Relaxed structures: Zr2Ni2AlSb

In Zr2Ni2AlSb, every Ni atom was replaced by Pd or Pt. Each began in the structure of Zr2Ni2AlSb, and the atoms and the lattice relaxed within its symmetry.

Zr2Ni2AlSb (I-42d), relaxed in r2SCAN+rVV10:
{"group": "I-42d", "cell": {"a": 6.006, "c": 12.014}, "sites": [["Al", "4a", 0, 0, 0], ["Ni", "8d", 0.2457, 0.75, 0.125], ["Sb", "4b", 0, 0, 0.5], ["Zr", "8c", 0, 0, 0.2442]]}

Zr2Pd2AlSb (I-42d), relaxed in HSE06:
{"group": "I-42d", "cell": {"a": 6.257, "c": 12.526}, "sites": [["Al", "4a", 0, 0, 0], ["Pd", "8d", 0.2434, 0.75, 0.125], ["Sb", "4b", 0, 0, 0.5], ["Zr", "8c", 0, 0, 0.2453]]}

Zr2Pd2AlSb (I-42d), relaxed in r2SCAN+rVV10:
{"group": "I-42d", "cell": {"a": 6.26, "c": 12.527}, "sites": [["Al", "4a", 0, 0, 0], ["Pd", "8d", 0.2416, 0.75, 0.125], ["Sb", "4b", 0, 0, 0.5], ["Zr", "8c", 0, 0, 0.2457]]}

Zr2Pt2AlSb (I-42d), relaxed in PBEsol:
{"group": "I-42d", "cell": {"a": 6.261, "c": 12.516}, "sites": [["Al", "4a", 0, 0, 0], ["Pt", "8d", 0.2388, 0.75, 0.125], ["Sb", "4b", 0, 0, 0.5], ["Zr", "8c", 0, 0, 0.2464]]}

Zr2Pt2AlSb (I-42d), relaxed in r2SCAN:
{"group": "I-42d", "cell": {"a": 6.3, "c": 12.601}, "sites": [["Al", "4a", 0, 0, 0], ["Pt", "8d", 0.2382, 0.75, 0.125], ["Sb", "4b", 0, 0, 0.5], ["Zr", "8c", 0, 0, 0.2459]]}

Zr2Pt2AlSb (I-42d), relaxed in r2SCAN+rVV10:
{"group": "I-42d", "cell": {"a": 6.283, "c": 12.563}, "sites": [["Al", "4a", 0, 0, 0], ["Pt", "8d", 0.2386, 0.75, 0.125], ["Sb", "4b", 0, 0, 0.5], ["Zr", "8c", 0, 0, 0.2461]]}

Zr2Pt2AlSb (I-42d), held on the lattice of Zr2Ni2AlSb, relaxed in HSE06:
{"group": "I-42d", "cell": {"a": 6.002, "c": 12.011}, "sites": [["Al", "4a", 0, 0, 0], ["Pt", "8d", 0.2405, 0.75, 0.125], ["Sb", "4b", 0, 0, 0.5], ["Zr", "8c", 0, 0, 0.2473]]}

Zr2Pt2AlSb (I-42d), held on the lattice of Zr2Ni2AlSb, relaxed in PBEsol:
{"group": "I-42d", "cell": {"a": 5.982, "c": 11.962}, "sites": [["Al", "4a", 0, 0, 0], ["Pt", "8d", 0.2384, 0.75, 0.125], ["Sb", "4b", 0, 0, 0.5], ["Zr", "8c", 0, 0, 0.2482]]}

Zr2Pt2AlSb (I-42d), held on the lattice of Zr2Ni2AlSb, relaxed in r2SCAN:
{"group": "I-42d", "cell": {"a": 6.022, "c": 12.05}, "sites": [["Al", "4a", 0, 0, 0], ["Pt", "8d", 0.2386, 0.75, 0.125], ["Sb", "4b", 0, 0, 0.5], ["Zr", "8c", 0, 0, 0.2478]]}

Zr2Pt2AlSb (I-42d), held on the lattice of Zr2Ni2AlSb, relaxed in r2SCAN+rVV10:
{"group": "I-42d", "cell": {"a": 6.006, "c": 12.014}, "sites": [["Al", "4a", 0, 0, 0], ["Pt", "8d", 0.2387, 0.75, 0.125], ["Sb", "4b", 0, 0, 0.5], ["Zr", "8c", 0, 0, 0.2479]]}
